Relaxed structures: Ca2MgPd2

Films of Ca2MgPd2 with (100) faces were cut to different thicknesses. Each has the bulk's composition, and bare surfaces. The in-plane lattice was held at the bulk's, and all atoms relaxed.

The (100) surface of Ca2MgPd2 (Immm), 4.3 Å film, relaxed in r2SCAN (VASP):
10
Lattice="8.9135 0 0 0 5.9046 0 0 0 15.1522" pbc="T T F"
Mg 0 0 5.914
Ca 2.184 2.952 6.394
Ca 6.73 2.952 6.394
Pd 4.457 1.349 7.287
Pd 4.457 4.556 7.287
Pd 0 1.603 7.865
Pd 0 4.301 7.865
Ca 2.273 0 8.759
Ca 6.64 0 8.759
Mg 4.457 2.952 9.238

The (100) surface of Ca2MgPd2 (Immm), 4.3 Å film, relaxed in PBEsol (VASP):
10
Lattice="8.7932 0 0 0 5.8296 0 0 0 15.1522" pbc="T T F"
Mg 0 0 5.903
Ca 2.139 2.915 6.406
Ca 6.654 2.915 6.406
Pd 4.397 1.341 7.262
Pd 4.397 4.489 7.262
Pd 0 1.574 7.89
Pd 0 4.256 7.89
Ca 2.257 0 8.746
Ca 6.536 0 8.746
Mg 4.397 2.915 9.249

The (100) surface of Ca2MgPd2 (Immm), 6.5 Å film, relaxed in r2SCAN (VASP):
15
Lattice="8.9135 0 0 0 5.9046 0 0 0 17.3045" pbc="T T F"
Ca 1.94 2.952 6.469
Ca 6.974 2.952 6.469
Mg 0 0 6.574
Pd 4.457 1.373 6.629
Pd 4.457 4.532 6.629
Ca 2.701 0 8.652
Ca 6.212 0 8.652
Pd 0 1.616 8.652
Mg 4.457 2.952 8.652
Pd 0 4.288 8.652
Mg 0 0 10.73
Pd 4.457 1.373 10.675
Pd 4.457 4.532 10.675
Ca 1.94 2.952 10.836
Ca 6.974 2.952 10.836

The (100) surface of Ca2MgPd2 (Immm), 6.5 Å film, relaxed in PBEsol (VASP):
15
Lattice="8.7932 0 0 0 5.8296 0 0 0 17.3045" pbc="T T F"
Mg 0 0 6.547
Ca 1.915 2.915 6.488
Ca 6.878 2.915 6.488
Pd 4.397 1.355 6.626
Pd 4.397 4.475 6.626
Ca 2.662 0 8.652
Ca 6.132 0 8.652
Pd 0 1.588 8.652
Mg 4.397 2.915 8.652
Pd 0 4.242 8.652
Pd 4.397 1.355 10.678
Pd 4.397 4.475 10.678
Mg 0 0 10.757
Ca 1.915 2.915 10.817
Ca 6.878 2.915 10.817

The (100) surface of Ca2MgPd2 (Immm), 8.6 Å film, relaxed in r2SCAN (VASP):
20
Lattice="8.9135 0 0 0 5.9046 0 0 0 19.4567" pbc="T T F"
Mg 0 0 6.427
Ca 1.997 2.952 6.485
Ca 6.916 2.952 6.485
Pd 4.457 1.377 6.773
Pd 4.457 4.528 6.773
Pd 0 1.602 8.452
Pd 0 4.302 8.452
Ca 2.691 0 8.671
Ca 6.223 0 8.671
Mg 4.457 2.952 8.839
Mg 0 0 10.618
Ca 1.766 2.952 10.786
Ca 7.147 2.952 10.786
Pd 4.457 1.35 11.005
Pd 4.457 4.554 11.005
Pd 0 1.575 12.684
Pd 0 4.329 12.684
Ca 2.46 0 12.972
Ca 6.454 0 12.972
Mg 4.457 2.952 13.029

The (100) surface of Ca2MgPd2 (Immm), 8.6 Å film, relaxed in PBEsol (VASP):
20
Lattice="8.7932 0 0 0 5.8296 0 0 0 19.4567" pbc="T T F"
Mg 0 0 6.405
Ca 1.969 2.915 6.501
Ca 6.824 2.915 6.501
Pd 4.397 1.359 6.77
Pd 4.397 4.471 6.77
Pd 0 1.577 8.459
Pd 0 4.253 8.459
Ca 2.652 0 8.676
Ca 6.141 0 8.676
Mg 4.397 2.915 8.838
Mg 0 0 10.618
Ca 1.745 2.915 10.781
Ca 7.049 2.915 10.781
Pd 4.397 1.338 10.997
Pd 4.397 4.492 10.997
Pd 0 1.556 12.687
Pd 0 4.274 12.687
Ca 2.428 0 12.956
Ca 6.365 0 12.956
Mg 4.397 2.915 13.051
